Relaxed structures: InCrBF6

The amount of O in InCrBF6 was varied, by putting it in place of one F atom (site 4 of 6) in cells of 36, 18 and 9 atoms. In each cell the atoms and the lattice relaxed.

O substituting for F (site 4 of 6) in InCrBF6 (P1), 4.17% O, spin-polarized, relaxed in r2SCAN:
36
Lattice="5.7257 0.7515 -5.3491 6.1293 -5.2656 0.0526 -7.1976 -4.3775 -5.7264" pbc="T T T"
F 2.896 -7.519 -9.671
F -1.45 -4.324 -9.223
F 3.32 -4.91 -9.021
B 2.238 -7.532 -8.469
F 1.041 -6.884 -8.517
F 5.742 -6.718 -8.271
B 0.765 -2.301 -8.115
F 2.057 -8.881 -8.034
F -1.804 -6.615 -7.851
F 5.476 -3.791 -7.879
Cr -0.598 -4.938 -7.63
Cr 4.256 -5.334 -7.451
F 1.783 -1.445 -7.473
F 3.086 -6.962 -7.418
O 0.537 -3.404 -7.302
F -4.316 -5.706 -6.264
F 10.108 -5.397 -6.199
F 0.356 -5.683 -6.104
In 2.062 -4.388 -5.966
F 5.219 -5.57 -5.859
In -1.004 -9.326 -5.785
In -2.627 -4.34 -5.489
In 7.201 -4.388 -5.436
F 5.394 -2.812 -4.355
F 0.638 -3.287 -4.257
F -4.475 -3.343 -4.057
F 2.346 -5.426 -4.022
F 7.034 -5.613 -3.592
F 3.425 -2.269 -3.332
B 4.672 -2.85 -3.188
F -1.276 -2.603 -3.21
B -0.058 -3.205 -3.065
F 4.515 -4.215 -2.779
Cr 3.364 -5.85 -2.452
F 0.734 -2.56 -2.075
Cr 1.901 -0.864 -2.109

O substituting for F (site 4 of 6) in InCrBF6 (P1), 4.17% O, spin-polarized, relaxed in PBEsol:
36
Lattice="5.7331 0.6621 -5.3499 6.2533 -5.4481 0.0633 -7.1638 -4.3089 -5.7448" pbc="T T T"
F 3.01 -7.743 -9.653
F -1.391 -4.378 -9.225
F 3.469 -5.086 -9.064
F 1.155 -7.126 -8.472
B 2.374 -7.734 -8.438
F 5.878 -6.94 -8.309
B 0.793 -2.314 -8.196
F 2.241 -9.093 -7.956
F 5.618 -3.954 -7.864
F -1.691 -6.631 -7.827
Cr -0.523 -4.932 -7.656
Cr 4.394 -5.5 -7.491
F 1.798 -1.455 -7.524
F 3.224 -7.131 -7.407
O 0.591 -3.445 -7.392
F -4.309 -5.697 -6.272
F 0.395 -5.693 -6.173
F 10.144 -5.595 -6.22
In 2.206 -4.459 -6.038
F 5.315 -5.741 -5.884
In -0.841 -9.489 -5.83
In -2.526 -4.377 -5.508
In 7.315 -4.567 -5.435
F 5.455 -2.922 -4.316
F 0.688 -3.305 -4.244
F -4.446 -3.238 -4.139
F 2.445 -5.508 -4.021
F 7.223 -5.827 -3.574
F 3.49 -2.357 -3.283
F -1.252 -2.718 -3.172
B -0.005 -3.265 -3.055
B 4.738 -2.94 -3.148
F 4.585 -4.31 -2.71
Cr 3.416 -5.924 -2.457
Cr 1.918 -0.92 -2.102
F 0.769 -2.585 -2.046

O substituting for F (site 4 of 6) in InCrBF6 (P1), 4.17% O, spin-polarized, relaxed in r2SCAN+rVV10:
36
Lattice="5.6367 0.7344 -5.2405 6.0534 -5.2172 0.0622 -7.1148 -4.3335 -5.6492" pbc="T T T"
F 2.883 -7.39 -9.516
F -1.408 -4.266 -9.124
F 3.184 -4.852 -8.805
F 0.964 -6.929 -8.387
B 2.202 -7.498 -8.334
F 5.626 -6.657 -8.119
F 2.1 -8.875 -7.968
B 0.738 -2.264 -7.944
F -1.843 -6.561 -7.775
F 5.378 -3.78 -7.722
Cr -0.601 -4.921 -7.528
Cr 4.163 -5.303 -7.267
F 2.984 -6.922 -7.239
O 0.508 -3.383 -7.16
F 1.715 -1.409 -7.245
F -4.255 -5.699 -6.134
F 10.051 -5.314 -6.053
F 0.33 -5.673 -5.989
In 2.009 -4.334 -5.81
In -0.923 -9.111 -5.723
F 5.157 -5.54 -5.697
In -2.58 -4.302 -5.397
In 7.129 -4.311 -5.326
F 5.317 -2.707 -4.378
F 0.599 -3.214 -4.183
F -4.366 -3.247 -3.984
F 2.234 -5.392 -3.888
F 6.957 -5.595 -3.533
F 3.315 -2.326 -3.342
B 4.597 -2.837 -3.218
F -1.327 -2.588 -3.131
B -0.097 -3.168 -2.988
F 4.522 -4.223 -2.874
Cr 3.342 -5.788 -2.381
Cr 1.894 -0.887 -2.06
F 0.675 -2.527 -1.985

O substituting for F (site 4 of 6) in InCrBF6 (P1), 8.33% O, spin-polarized, relaxed in r2SCAN:
18
Lattice="-3.4376 -5.2004 -0.2078 3.8475 -0.7555 5.3587 -2.2423 4.4365 5.2891" pbc="T T T"
F 0.084 -0.675 1.571
F -2.325 -2.998 2.25
B -1.126 -3.774 2.474
F -2.571 -0.058 2.762
Cr -3.758 -1.669 3.145
O -1.305 -4.932 3.21
F -0.205 -2.904 3.203
Cr 0.972 -1.243 3.172
F -1.514 1.869 3.342
F -2.801 -1.958 4.732
F 1.941 -1.944 4.719
In -1.011 -0.588 5.252
F -2.814 0.49 6.471
F 2.177 0.519 6.464
F -0.861 -2.018 6.939
F 0.308 1.191 7.579
B 1.501 0.542 7.666
In -2.045 -1.388 9.964

O substituting for F (site 4 of 6) in InCrBF6 (P1), 8.33% O, spin-polarized, relaxed in PBEsol:
18
Lattice="-3.362 -5.2058 -0.2188 3.8713 -0.8171 5.3699 -2.2989 4.5222 5.292" pbc="T T T"
F 0.107 -0.687 1.578
F -2.283 -2.995 2.238
B -1.069 -3.755 2.437
F -2.506 -0.072 2.811
Cr -3.718 -1.654 3.138
O -1.237 -4.939 3.16
F -0.161 -2.888 3.196
Cr 0.982 -1.205 3.159
F -1.549 1.905 3.388
F -2.802 -1.948 4.736
F 1.914 -1.924 4.67
In -0.966 -0.592 5.253
F -2.808 0.618 6.44
F 2.186 0.486 6.511
F -0.786 -2.038 6.952
F 0.285 1.069 7.638
B 1.512 0.482 7.712
In -1.969 -1.342 9.917

O substituting for F (site 4 of 6) in InCrBF6 (P1), 8.33% O, spin-polarized, relaxed in r2SCAN+rVV10:
18
Lattice="-3.5257 -5.1622 -0.2237 3.8175 -0.6471 5.3225 -2.106 4.294 5.2378" pbc="T T T"
F 0 -0.749 1.696
F -2.319 -2.98 2.156
B -1.169 -3.783 2.436
O -1.407 -4.955 3.116
Cr -3.737 -1.67 3.118
F -0.248 -2.959 3.248
Cr 0.946 -1.288 3.239
F -1.498 1.792 3.281
F -2.711 -1.989 4.681
F 1.916 -1.916 4.783
In -1.009 -0.663 5.149
F 2.174 0.718 6.33
F -2.62 0.392 6.401
F -0.941 -1.899 6.9
B 1.498 0.677 7.544
F 0.313 1.384 7.457
F 1.228 -0.679 7.878
In -2.005 -1.392 9.971

O substituting for F (site 4 of 6) in InCrBF6 (P1), 16.7% O, spin-polarized, relaxed in r2SCAN:
9
Lattice="4.6976 0.0853 0.2376 -1.2194 5.0351 0.0882 -0.7932 -0.6965 4.9481" pbc="T T T"
F 3.08 1.317 1.272
F -1.095 4.123 1.615
F 1.274 2.189 2.311
B 2.399 1.367 2.541
O 2.17 0.153 3.155
Cr -0.175 3.675 3.19
F 3.332 2.11 3.431
In 3.634 -0.479 4.807
F 0.754 3.145 4.775

O substituting for F (site 4 of 6) in InCrBF6 (P1), 16.7% O, spin-polarized, relaxed in PBEsol:
9
Lattice="4.6968 0.0636 0.2545 -1.2433 5.0539 0.1072 -0.7728 -0.6718 4.9559" pbc="T T T"
F 3.083 1.312 1.292
F -1.104 4.158 1.651
F 1.286 2.205 2.34
B 2.408 1.377 2.562
O 2.165 0.154 3.183
Cr -0.184 3.709 3.214
F 3.35 2.102 3.46
In 3.655 -0.497 4.809
F 0.714 3.171 4.795

O substituting for F (site 4 of 6) in InCrBF6 (P1), 16.7% O, spin-polarized, relaxed in r2SCAN+rVV10:
9
Lattice="4.6696 0.0867 0.2239 -1.2099 5.0072 0.0796 -0.8 -0.7033 4.8919" pbc="T T T"
F 3.074 1.349 1.237
F -1.113 4.076 1.589
F 1.227 2.149 2.258
B 2.374 1.356 2.495
O 2.171 0.129 3.085
Cr -0.172 3.635 3.149
F 3.274 2.105 3.412
F 0.765 3.116 4.726
In 3.628 -0.458 4.751
